Relaxed structures: CaAu5

In CaAu5, a fraction x of the Au atoms was replaced by Ag. Every composition used one cell of 6 atoms with 5 of these sites, and the atoms and the lattice relaxed.

CaAu5 (F-43m), relaxed in r2SCAN-L (VASP):
{"group": "F-43m", "cell": {"a": 7.865}, "sites": [["Au", "4c", 0.25, 0.25, 0.25], ["Au", "16e", 0.1247, 0.1247, 0.6247], ["Ca", "4a", 0, 0, 0]]}

CaAu5 (F-43m), relaxed in HISS+SOC (our DFT code):
{"group": "F-43m", "cell": {"a": 7.778}, "sites": [["Au", "4c", 0.25, 0.25, 0.25], ["Au", "16e", 0.1247, 0.1247, 0.6247], ["Ca", "4a", 0, 0, 0]]}

CaAg2Au3 (R3m), relaxed in PBEsol (our DFT code):
{"group": "R3m", "cell": {"a": 5.464, "c": 13.391}, "sites": [["Ag", "3a", 0, 0, 0.2499], ["Ag", "3a", 0, 0, 0.6241], ["Au", "9b", 0.0009, 0.5005, 0.1246], ["Ca", "3a", 0, 0, 0.0021]]}

CaAg2Au3 (R3m), relaxed in HSE06 (our DFT code):
{"group": "R3m", "cell": {"a": 5.521, "c": 13.746}, "sites": [["Ag", "3a", 0, 0, 0.2493], ["Ag", "3a", 0, 0, 0.624], ["Au", "9b", 0.0008, 0.5004, 0.1247], ["Ca", "3a", 0, 0, 0.0026]]}

CaAg3Au2 (Imm2), relaxed in PBEsol (our DFT code):
{"group": "Imm2", "cell": {"a": 5.455, "b": 5.465, "c": 7.73}, "sites": [["Ag", "2b", 0, 0.5, 0.2494], ["Ag", "4c", 0.2488, 0, 0.3762], ["Au", "4d", 0, 0.2492, 0.626], ["Ca", "2a", 0, 0, 0.9961]]}

CaAg3Au2 (Imm2), relaxed in r2SCAN-L (VASP):
{"group": "Imm2", "cell": {"a": 5.531, "b": 5.572, "c": 7.9}, "sites": [["Ag", "2b", 0, 0.5, 0.2483], ["Ag", "4c", 0.2486, 0, 0.3764], ["Au", "4d", 0, 0.2492, 0.6265], ["Ca", "2a", 0, 0, 0.9957]]}

CaAg3Au2 (Imm2), relaxed in HISS+SOC (our DFT code):
{"group": "Imm2", "cell": {"a": 5.512, "b": 5.555, "c": 7.88}, "sites": [["Ag", "2b", 0, 0.5, 0.2499], ["Ag", "4d", 0, 0.2483, 0.6241], ["Au", "4c", 0.2489, 0, 0.3735], ["Ca", "2a", 0, 0, 0.0049]]}

CaAg3Au2 (Imm2), relaxed in HSE06 (our DFT code):
{"group": "Imm2", "cell": {"a": 5.531, "b": 5.56, "c": 7.902}, "sites": [["Ag", "2b", 0, 0.5, 0.7495], ["Ag", "4d", 0, 0.2483, 0.3759], ["Au", "4c", 0.2489, 0, 0.6265], ["Ca", "2a", 0, 0, 0.9956]]}

CaAg4Au (R3m), relaxed in PBEsol (our DFT code):
{"group": "R3m", "cell": {"a": 5.462, "c": 13.379}, "sites": [["Ag", "3a", 0, 0, 0.7502], ["Ag", "9b", 0.1673, 0.3346, 0.2077], ["Au", "3a", 0, 0, 0.3748], ["Ca", "3a", 0, 0, 0.0018]]}

CaAg4Au (R3m), relaxed in HSE06 (our DFT code):
{"group": "R3m", "cell": {"a": 5.577, "c": 13.613}, "sites": [["Ag", "3a", 0, 0, 0.7501], ["Ag", "9b", 0.1673, 0.3345, 0.2077], ["Au", "3a", 0, 0, 0.3747], ["Ca", "3a", 0, 0, 0.0021]]}

CaAg5 (F-43m), relaxed in r2SCAN-L (VASP):
{"group": "F-43m", "cell": {"a": 7.869}, "sites": [["Ag", "4c", 0.25, 0.25, 0.25], ["Ag", "16e", 0.1246, 0.1246, 0.6246], ["Ca", "4a", 0, 0, 0]]}

CaAg5 (F-43m), relaxed in HISS+SOC (our DFT code):
{"group": "F-43m", "cell": {"a": 7.907}, "sites": [["Ag", "4c", 0.25, 0.25, 0.25], ["Ag", "16e", 0.1246, 0.1246, 0.6246], ["Ca", "4a", 0, 0, 0]]}

CaAg5 (F-43m), relaxed in HSE06 (our DFT code):
{"group": "F-43m", "cell": {"a": 7.901}, "sites": [["Ag", "4c", 0.25, 0.25, 0.25], ["Ag", "16e", 0.1246, 0.1246, 0.6246], ["Ca", "4a", 0, 0, 0]]}
